Relaxed structures: CoAu2CuSn4

Films of CoAu2CuSn4 with (11-20) faces were cut to different thicknesses. Each has the bulk's composition, and bare surfaces. The in-plane lattice was held at the bulk's, and all atoms relaxed.

The (11-20) surface of CoAu2CuSn4 (P3m1), 4.1 Å film, relaxed in r2SCAN:
16
Lattice="10.7942 0 0 0 7.1711 0 0 0 15.06" pbc="T T F"
Sn 1.792 5.379 6.049
Sn 3.868 1.792 6.141
Sn 9.494 1.794 6.093
Sn 6.444 5.378 6.115
Au 0.18 0.001 7.531
Co 2.784 0 7.531
Au 7.976 0 7.529
Au 0.18 3.587 7.529
Co 2.784 3.585 7.529
Cu 5.242 3.584 7.53
Au 7.976 3.586 7.531
Cu 5.242 7.17 7.53
Sn 6.444 1.792 8.945
Sn 3.868 5.378 8.919
Sn 1.792 1.793 9.011
Sn 9.494 5.379 8.967

The (11-20) surface of CoAu2CuSn4 (P3m1), 4.1 Å film, relaxed in PBEsol:
16
Lattice="10.7025 0 0 0 7.1366 0 0 0 15.06" pbc="T T F"
Sn 3.83 1.785 6.134
Sn 9.416 1.784 6.09
Sn 1.782 5.352 6.055
Sn 6.383 5.351 6.115
Au 0.178 0 7.529
Co 2.763 0 7.529
Cu 5.195 0 7.529
Au 7.912 0 7.529
Au 0.178 3.568 7.531
Co 2.763 3.569 7.531
Cu 5.195 3.569 7.531
Au 7.912 3.568 7.531
Sn 6.383 1.783 8.945
Sn 3.83 5.354 8.926
Sn 1.782 1.784 9.005
Sn 9.416 5.353 8.97

The (11-20) surface of CoAu2CuSn4 (P3m1), 6.2 Å film, relaxed in r2SCAN:
24
Lattice="10.7942 0 0 0 7.1711 0 0 0 17.12" pbc="T T F"
Sn 6.319 5.985 6.439
Sn 9.374 1.293 6.523
Sn 3.995 1.231 6.557
Au 0.182 3.551 6.627
Co 2.839 3.553 6.643
Cu 5.294 3.559 6.607
Au 7.948 3.678 6.64
Sn 1.788 5.863 6.572
Co 2.775 0.01 8.56
Au 0.158 0.082 8.56
Sn 1.796 2.344 8.56
Sn 6.513 2.271 8.56
Sn 3.944 4.815 8.56
Sn 9.529 4.881 8.56
Cu 5.22 7.126 8.56
Au 7.927 7.098 8.56
Au 0.182 3.551 10.493
Co 2.839 3.553 10.477
Cu 5.294 3.559 10.513
Au 7.948 3.678 10.48
Sn 1.788 5.863 10.548
Sn 3.995 1.231 10.563
Sn 9.374 1.293 10.597
Sn 6.319 5.985 10.681

The (11-20) surface of CoAu2CuSn4 (P3m1), 6.2 Å film, relaxed in PBEsol:
24
Lattice="10.7025 0 0 0 7.1366 0 0 0 17.12" pbc="T T F"
Sn 6.299 5.968 6.434
Sn 9.285 1.254 6.495
Sn 3.958 1.241 6.582
Au 0.162 3.519 6.609
Cu 5.26 3.555 6.596
Au 7.898 3.657 6.614
Sn 1.744 5.831 6.596
Co 2.807 3.539 6.656
Co 2.753 0.011 8.56
Au 0.137 0.083 8.56
Sn 1.741 2.338 8.56
Sn 6.474 2.289 8.56
Sn 3.934 4.789 8.56
Sn 9.442 4.839 8.56
Cu 5.197 7.096 8.56
Au 7.872 7.069 8.56
Sn 3.958 1.241 10.538
Au 0.162 3.519 10.511
Co 2.807 3.539 10.464
Cu 5.26 3.555 10.524
Au 7.898 3.657 10.506
Sn 1.744 5.831 10.524
Sn 9.285 1.254 10.625
Sn 6.299 5.968 10.686

The (11-20) surface of CoAu2CuSn4 (P3m1), 8.2 Å film, relaxed in r2SCAN:
32
Lattice="10.7942 0 0 0 7.1711 0 0 0 19.18" pbc="T T F"
Sn 9.36 1.256 6.313
Sn 6.306 6.031 6.406
Sn 1.797 5.835 6.536
Sn 4.002 1.268 6.582
Au 0.153 3.51 6.626
Cu 5.289 3.601 6.581
Au 7.971 3.678 6.583
Co 2.799 3.527 6.676
Au 0.14 0.039 8.396
Au 7.974 7.143 8.432
Co 2.781 0.002 8.519
Sn 1.735 2.376 8.637
Sn 6.562 2.368 8.555
Sn 3.953 4.786 8.563
Sn 9.481 4.787 8.62
Cu 5.257 7.16 8.614
Sn 1.735 5.962 10.543
Sn 3.953 1.201 10.616
Sn 9.481 1.202 10.56
Cu 5.257 3.575 10.566
Sn 6.562 5.953 10.625
Co 2.781 3.588 10.661
Au 7.974 3.558 10.748
Au 0.14 3.625 10.784
Co 2.799 7.113 12.504
Cu 5.289 0.016 12.599
Au 7.971 0.092 12.597
Sn 1.797 2.249 12.644
Sn 4.002 4.853 12.598
Au 0.153 7.095 12.554
Sn 6.306 2.446 12.774
Sn 9.36 4.841 12.867

The (11-20) surface of CoAu2CuSn4 (P3m1), 8.2 Å film, relaxed in PBEsol:
32
Lattice="10.7025 0 0 0 7.1366 0 0 0 19.18" pbc="T T F"
Sn 9.266 1.235 6.318
Sn 6.287 6.007 6.412
Sn 3.966 1.27 6.608
Au 0.145 3.482 6.611
Cu 5.244 3.596 6.575
Au 7.909 3.664 6.562
Sn 1.763 5.8 6.555
Co 2.773 3.511 6.693
Au 0.127 0.04 8.393
Co 2.76 0.002 8.52
Sn 6.511 2.37 8.548
Au 7.914 7.109 8.453
Sn 1.69 2.371 8.65
Sn 3.929 4.761 8.579
Sn 9.406 4.751 8.61
Cu 5.228 7.124 8.609
Sn 1.69 5.939 10.53
Sn 3.929 1.193 10.601
Sn 9.406 1.183 10.57
Cu 5.228 3.556 10.571
Sn 6.511 5.939 10.632
Au 7.914 3.54 10.727
Co 2.76 3.571 10.66
Au 0.127 3.608 10.787
Co 2.773 7.079 12.487
Cu 5.244 0.028 12.605
Au 7.909 0.096 12.618
Sn 1.763 2.231 12.625
Sn 3.966 4.838 12.572
Au 0.145 7.051 12.569
Sn 6.287 2.438 12.768
Sn 9.266 4.803 12.862

The (11-20) surface of CoAu2CuSn4 (P3m1), 10.3 Å film, relaxed in r2SCAN:
40
Lattice="10.7942 0 0 0 7.1711 0 0 0 21.2399" pbc="T T F"
Sn 9.434 1.3 6.298
Sn 6.247 5.972 6.418
Sn 3.998 1.262 6.615
Au 0.184 3.541 6.553
Cu 5.265 3.575 6.594
Au 7.938 3.645 6.574
Sn 1.787 5.865 6.556
Co 2.812 3.561 6.677
Au 7.979 7.143 8.308
Co 2.772 0.014 8.536
Au 0.122 0.055 8.454
Sn 6.529 2.327 8.548
Sn 9.489 4.805 8.521
Sn 1.716 2.374 8.595
Sn 3.947 4.808 8.586
Cu 5.263 7.131 8.655
Sn 9.404 1.118 10.62
Sn 3.905 1.188 10.62
Au 7.995 3.549 10.62
Au 0.146 3.591 10.62
Co 2.8 3.593 10.62
Cu 5.274 3.608 10.62
Sn 1.725 6.021 10.62
Sn 6.684 5.999 10.62
Sn 1.716 2.374 12.645
Cu 5.263 7.131 12.585
Co 2.772 0.014 12.704
Sn 6.529 2.327 12.692
Sn 3.947 4.808 12.654
Sn 9.489 4.805 12.719
Au 0.122 0.055 12.786
Au 7.979 7.143 12.932
Sn 3.998 1.262 14.625
Co 2.812 3.561 14.563
Cu 5.265 3.575 14.646
Au 0.184 3.541 14.686
Au 7.938 3.645 14.666
Sn 1.787 5.865 14.684
Sn 6.247 5.972 14.822
Sn 9.434 1.3 14.942

The (11-20) surface of CoAu2CuSn4 (P3m1), 10.3 Å film, relaxed in PBEsol:
40
Lattice="10.7025 0 0 0 7.1366 0 0 0 21.2399" pbc="T T F"
Sn 9.354 1.28 6.312
Sn 6.217 5.945 6.429
Sn 3.952 1.258 6.636
Au 0.177 3.523 6.554
Cu 5.224 3.561 6.591
Au 7.881 3.629 6.567
Sn 1.763 5.839 6.577
Co 2.788 3.546 6.695
Au 7.916 7.111 8.328
Au 0.114 0.051 8.458
Sn 9.41 4.773 8.526
Co 2.749 0.01 8.555
Sn 6.474 2.332 8.554
Sn 1.682 2.364 8.607
Sn 3.927 4.781 8.605
Cu 5.227 7.103 8.652
Sn 9.326 1.106 10.62
Sn 3.883 1.185 10.62
Au 7.934 3.536 10.62
Au 0.134 3.566 10.62
Co 2.772 3.577 10.62
Cu 5.24 3.586 10.62
Sn 1.682 5.989 10.62
Sn 6.612 5.972 10.62
Sn 1.682 2.364 12.633
Sn 3.927 4.781 12.635
Cu 5.227 7.103 12.588
Co 2.749 0.01 12.685
Sn 6.474 2.332 12.686
Sn 9.41 4.773 12.714
Au 0.114 0.051 12.782
Au 7.916 7.111 12.912
Co 2.788 3.546 14.545
Sn 3.952 1.258 14.604
Cu 5.224 3.561 14.649
Au 0.177 3.523 14.686
Au 7.881 3.629 14.672
Sn 1.763 5.839 14.663
Sn 6.217 5.945 14.811
Sn 9.354 1.28 14.928
